Crystal record: NiHfAs2 (Pnma)

The starting structure is a calculated one from the Alexandria database (agm002167866).

How was it computed?
r2SCAN: meta-GGA DFT (our DFT code), gave the structure
HSE06: hybrid DFT (our DFT code), at the r2SCAN geometry
PBEsol: plane-wave DFT (our DFT code), relaxed for itself
SevenNet-0: machine-learned potential, relaxed for itself

Computing times, on virtual CPUs of a shared AMD EPYC server
Method | k-points | One run
r2SCAN (our DFT code) | 6×9×3 | 2.7 min on 2 CPUs
r2SCAN (VASP) | 6×9×3 | not given
PBEsol (our DFT code) | 6×9×3 | 1.8 min on 1 CPU
TASK (VASP) | 6×9×3 | not given
r2SCAN+rVV10 (our DFT code) | 6×9×3 | 60 s on 2 CPUs
HSE06 (our DFT code) | 6×9×3 | 59 s on 16 CPUs
SevenNet-0 | n/a | under 1 s on 1 CPU
PBEsol+DMFT (w2dynamics) | 10×6×4 | not given
One run is the wall time to compute the 16-atom cell from scratch, at fixed geometry with those k-points, plus any analysis of its bands, orbitals and charges, which differs between methods. DMFT's k-points and times are for primitive cells, which can have fewer atoms, and one run covers its bands and all the iterations of its loop.

The properties listed below are for a state with no moment on Ni. HSE06 tends to make a metal's bands too wide and its moments too large, so a GGA is often nearer to measurement. The density of states is a broadened average over interpolated bands, and can be 20% or more from the value at the Fermi level itself.

Where are the atoms?
The crystal is orthorhombic, Pnma (No. 62), with a = 5.648 Å, b = 3.612 Å, c = 13.021 Å. Its sites are Ni 4c (0.026, 1/4, 0.6011); As 4c (0.144, 1/4, 0.3052), 4c (0.238, 1/4, 0.0380); Hf 4c (0.008, 1/4, 0.8383).

What does the calculation predict?
Formation energy (eV/atom): r2SCAN gives −0.714, PBEsol gives −0.699, SevenNet-0 gives −0.656
Volume per atom (Å³): r2SCAN gives 16.60, PBEsol gives 16.14, SevenNet-0 gives 16.71
Bulk modulus (GPa): PBEsol gives 132, SevenNet-0 gives 118
Density of states within 0.4 eV of E_F (states/eV per atom): r2SCAN gives 0.45, HSE06 gives 0.34, PBEsol gives 0.49
Shear modulus (GPa): PBEsol gives 61, SevenNet-0 gives 30
Debye temperature from elasticity (K): PBEsol gives 327, SevenNet-0 gives 232
Highest phonon at Γ (cm⁻¹): PBEsol gives 259, SevenNet-0 gives 231

It has no band gap in r2SCAN, and the states at the Fermi level are mainly Hf d, As p and Ni d. It has none in HSE06 either. Dynamical mean-field theory (PBEsol+DMFT in w2dynamics; U = 8.5 eV and J = 0.93 eV on Ni d; a static U of 2 eV on As p) describes the paramagnet at 600 K. Such results depend on U and J, and some true Mott insulators stay metals. The paramagnet is a Fermi liquid. It has a mass enhancement of 1.1 and no large unscreened d moment.

What is known of its stability?
At 0 K, PBEsol finds no imaginary vibration at the zone centre.